In3Ga2As5 (Imm2)

The starting structure is that of InAs (F-43m), with 2/5 of the In replaced by Ga in one ordered arrangement.

PBEsol: plane-wave DFT (our DFT code), gave the structure
PBE0: hybrid DFT (VASP), at the PBEsol geometry
PET-OMAD-S+D3(BJ): machine-learned potential, relaxed for itself
r2SCAN: meta-GGA DFT (VASP), at the PBEsol geometry

Computing times, on virtual CPUs of a shared Intel Xeon (Granite Rapids) server
Method | k-points | One run
PBEsol (our DFT code) | 6×6×6 | 4.2 min on 1 CPU
r2SCAN (VASP) | 6×6×6 | not given
PBE0 (VASP) | 3×3×3 | not given
PET-OMAD-S+D3(BJ) | n/a | under 1 s on 1 CPU
One run is the wall time to compute the 10-atom cell from scratch, at fixed geometry with those k-points, plus any analysis of its bands, orbitals and charges, which differs between methods.

Orthorhombic, Imm2 (No. 44), with a = 4.178 Å, b = 20.887 Å, c = 5.928 Å
Ga 4d (0, 0.0974, 0.750)
As 2a (0, 0, 0.984), 4d (0, 0.4001, 0.022), 4d (0, 0.1940, 0.985)
In 2b (1/2, 0, 0.251), 4d (0, 0.3007, 0.750)

In has 4 As at 2.61 to 2.63 Å; Ga has 4 As at 2.45 to 2.49 Å.

At 0 K, PBEsol finds no imaginary vibration at the zone centre.

Property | Method and value
Band gap (eV) | PBEsol gives 0.00, PBE0 gives 1.22, r2SCAN gives 0.31
Formation energy (eV/atom) | PBEsol gives −0.230, PET-OMAD-S+D3(BJ) gives −0.172
Volume per atom (Å³) | PBEsol gives 25.87, PET-OMAD-S+D3(BJ) gives 25.11
Bulk modulus (GPa) | PBEsol gives 60, PET-OMAD-S+D3(BJ) gives 62

It has no band gap in PBEsol. The tight-binding model GFN1-xTB has no result, as it failed a test of convergence.